Relaxed structures: SrTiO3

In SrTiO3, one Ti atom in 8 was replaced by Ga or Ta. All runs used one cell of 40 atoms, in which the atoms and the lattice relaxed.

Ga substituting for Ti in SrTiO3 (Pm-3m), 1 in 8, spin-polarized, relaxed in r2SCAN:
{"group": "Pm-3m", "cell": {"a": 7.814}, "sites": [["Ga", "1a", 0, 0, 0], ["O", "6e", 0, 0, 0.2531], ["O", "6f", 0.25, 0.5, 0.5], ["O", "12h", 0, 0.2508, 0.5], ["Sr", "8g", 0.2475, 0.2475, 0.2475], ["Ti", "1b", 0.5, 0.5, 0.5], ["Ti", "3c", 0, 0.5, 0.5], ["Ti", "3d", 0, 0, 0.5]]}

Ga substituting for Ti in SrTiO3 (Pm-3m), 1 in 8, spin-polarized, relaxed in PBE:
{"group": "Pm-3m", "cell": {"a": 7.878}, "sites": [["Ga", "1a", 0, 0, 0], ["O", "6e", 0, 0, 0.2539], ["O", "6f", 0.2501, 0.5, 0.5], ["O", "12h", 0, 0.251, 0.5], ["Sr", "8g", 0.2476, 0.2476, 0.2476], ["Ti", "1b", 0.5, 0.5, 0.5], ["Ti", "3c", 0, 0.5, 0.5], ["Ti", "3d", 0, 0, 0.5]]}

Ga substituting for Ti in SrTiO3 (Pm-3m), 1 in 8, spin-polarized, relaxed in r2SCAN+D3(BJ)-ATM:
{"group": "Pm-3m", "cell": {"a": 7.797}, "sites": [["Ga", "1a", 0, 0, 0], ["O", "6e", 0, 0, 0.253], ["O", "6f", 0.25, 0.5, 0.5], ["O", "12h", 0, 0.2508, 0.5], ["Sr", "8g", 0.2475, 0.2475, 0.2475], ["Ti", "1b", 0.5, 0.5, 0.5], ["Ti", "3c", 0, 0.5, 0.5], ["Ti", "3d", 0, 0, 0.5]]}

Ta substituting for Ti in SrTiO3 (Pm-3m), 1 in 8, relaxed in r2SCAN:
{"group": "Pm-3m", "cell": {"a": 7.85}, "sites": [["O", "6e", 0, 0, 0.2504], ["O", "6f", 0.2504, 0.5, 0.5], ["O", "12h", 0, 0.2496, 0.5], ["Sr", "8g", 0.2546, 0.2546, 0.2546], ["Ta", "1a", 0, 0, 0], ["Ti", "1b", 0.5, 0.5, 0.5], ["Ti", "3c", 0, 0.5, 0.5], ["Ti", "3d", 0, 0, 0.5]]}

Ta substituting for Ti in SrTiO3 (Pm-3m), 1 in 8, relaxed in r2SCAN+D3(BJ)-ATM:
{"group": "Pm-3m", "cell": {"a": 7.833}, "sites": [["O", "6e", 0, 0, 0.2505], ["O", "6f", 0.2504, 0.5, 0.5], ["O", "12h", 0, 0.2496, 0.5], ["Sr", "8g", 0.2546, 0.2546, 0.2546], ["Ta", "1a", 0, 0, 0], ["Ti", "1b", 0.5, 0.5, 0.5], ["Ti", "3c", 0, 0.5, 0.5], ["Ti", "3d", 0, 0, 0.5]]}
